Sc2Fe3Ga (P63/mmc)

This crystal was derived from Zr2Fe3Ga (P63/mmc) by replacing Zr by Sc.

How was it computed?
VASP relaxed the cell in PBE, with PBE PAW potentials (Sc_sv, Fe, Ga_d), a 450 eV cutoff, Gaussian smearing of 0.1 eV. That geometry also served for revTPSS (VASP). A copy was also relaxed with the machine-learned potential PET-OMat-S.

Computing times, on virtual CPUs of a shared server
Method | k-points | Work | Runs | Total CPU time
PBE (VASP) | 7×7×4 | 6 cells of 12 atoms, relaxed | 33 | 5.4 h
revTPSS (VASP) | 7×7×4 | 6 cells of 12 atoms, fixed geometry | 6 | 7.8 h
PET-OMat-S | n/a | 6 cells of 12 atoms, relaxed, some with phonons and elastic constants | 109 | 0.8 min
This crystal was computed as one of a series. A total includes any relaxation, mostly from another method's geometry, and further runs for band edges, spin states, other properties or references, whose cells and meshes can differ.

The density of states is a broadened average over interpolated bands, and can be 20% or more from the value at the Fermi level itself. Bulk Sc2Fe3Ga was computed with parallel spins. At its relaxed geometry under PBE, one antiparallel start ends about 145 meV per magnetic atom higher, and no other order was tried.

Where are the atoms?
The crystal is hexagonal (P63/mmc). Its primitive cell in extended XYZ format, in Å:
12
Lattice="5.0119 0 0 -2.5059 4.3404 0 0 0 8.1214" pbc="T T T"
Fe 3.699 0.758 2.03
Fe 2.506 2.825 2.03
Fe 1.313 0.758 2.03
Fe -1.193 3.582 6.091
Fe 0 1.516 6.091
Fe 1.193 3.582 6.091
Ga 0 0 4.061
Ga 0 0 0
Sc 0 2.894 3.534
Sc 2.506 1.447 4.588
Sc 2.506 1.447 7.594
Sc 0 2.894 0.527

What is known of its stability?
At 0 K, PET-OMat-S finds no imaginary vibration in a supercell of 48 atoms.

What does the calculation predict?
Property | Method and value
Formation energy (eV/atom) | PBE gives −0.356, PET-OMat-S gives −0.355
Spin moment per atom (μB) | PBE gives 0.63, revTPSS gives 0.72
Volume per atom (Å³) | PBE gives 14.72, PET-OMat-S gives 14.78
Bulk modulus (GPa) | PET-OMat-S gives 94
Density of states within 0.4 eV of E_F (states/eV per atom) | PBE gives 0.92, revTPSS gives 0.89

It has no band gap in PBE.